Relaxed structures: Y3ReB7

Biaxial strain was applied to Y3ReB7 in the (001) plane. Positive strain is tensile. The atoms and the rest of the lattice relaxed, so that the only stress is the imposed one.

Y3ReB7 (Cmcm), relaxed in PBEsol (VASP):
{"group": "Cmcm", "cell": {"a": 3.501, "b": 15.688, "c": 9.302}, "sites": [["B", "4c", 0, 0.4566, 0.75], ["B", "8f", 0, 0.2728, 0.0329], ["B", "8f", 0, 0.3678, 0.1504], ["B", "8f", 0, 0.4795, 0.095], ["Re", "4c", 0, 0.0529, 0.75], ["Y", "4c", 0, 0.2423, 0.75], ["Y", "8f", 0, 0.1053, 0.0597]]}

Y3ReB7 (Cmcm), -0.8% biaxial strain in the (001) plane, relaxed in PBEsol (VASP):
{"group": "Cmcm", "cell": {"a": 3.473, "b": 15.562, "c": 9.338}, "sites": [["B", "4c", 0, 0.4553, 0.75], ["B", "8f", 0, 0.2727, 0.0327], ["B", "8f", 0, 0.3673, 0.1505], ["B", "8f", 0, 0.4798, 0.0954], ["Re", "4c", 0, 0.0529, 0.75], ["Y", "4c", 0, 0.2436, 0.75], ["Y", "8f", 0, 0.1054, 0.0591]]}

Y3ReB7 (Cmcm), -1.6% biaxial strain in the (001) plane, relaxed in PBEsol (VASP):
{"group": "Cmcm", "cell": {"a": 3.445, "b": 15.437, "c": 9.375}, "sites": [["B", "4c", 0, 0.4541, 0.75], ["B", "8f", 0, 0.2726, 0.0325], ["B", "8f", 0, 0.3668, 0.1506], ["B", "8f", 0, 0.48, 0.0958], ["Re", "4c", 0, 0.0528, 0.75], ["Y", "4c", 0, 0.2448, 0.75], ["Y", "8f", 0, 0.1055, 0.0585]]}

Y3ReB7 (Cmcm), -2.4% biaxial strain in the (001) plane, relaxed in PBEsol (VASP):
{"group": "Cmcm", "cell": {"a": 3.417, "b": 15.311, "c": 9.416}, "sites": [["B", "4c", 0, 0.4528, 0.75], ["B", "8f", 0, 0.2725, 0.0323], ["B", "8f", 0, 0.3663, 0.1506], ["B", "8f", 0, 0.4802, 0.0962], ["Re", "4c", 0, 0.0528, 0.75], ["Y", "4c", 0, 0.246, 0.75], ["Y", "8f", 0, 0.1056, 0.0578]]}

Y3ReB7 (Cmcm), -2.4% biaxial strain in the (001) plane, other dimensions held, relaxed in PBEsol (VASP):
{"group": "Cmcm", "cell": {"a": 3.417, "b": 15.311, "c": 9.302}, "sites": [["B", "4c", 0, 0.4532, 0.75], ["B", "8f", 0, 0.2726, 0.0322], ["B", "8f", 0, 0.3664, 0.1504], ["B", "8f", 0, 0.4802, 0.0952], ["Re", "4c", 0, 0.0528, 0.75], ["Y", "4c", 0, 0.2457, 0.75], ["Y", "8f", 0, 0.1058, 0.0588]]}
